Relaxed structures: CdTe

Films of CdTe with (110) faces were cut to different thicknesses. Each has the bulk's composition, and bare surfaces. The in-plane lattice was held at the bulk's, and all atoms relaxed.

The (110) surface of CdTe (F-43m), 14.0 Å film, relaxed in PBE:
12
Lattice="6.6183 0 0 0 4.6798 0 0 0 24.6996" pbc="T T F"
Te 4.996 0 6.282
Cd 3.682 2.34 7.099
Cd 6.496 0 8.688
Te 1.54 2.34 8.913
Te 4.884 0 11.111
Cd 3.221 2.34 11.263
Cd 6.53 0 13.436
Te 1.575 2.34 13.589
Te 4.849 0 15.787
Cd 3.186 2.34 16.012
Cd 0.373 0 17.601
Te 1.687 2.34 18.417
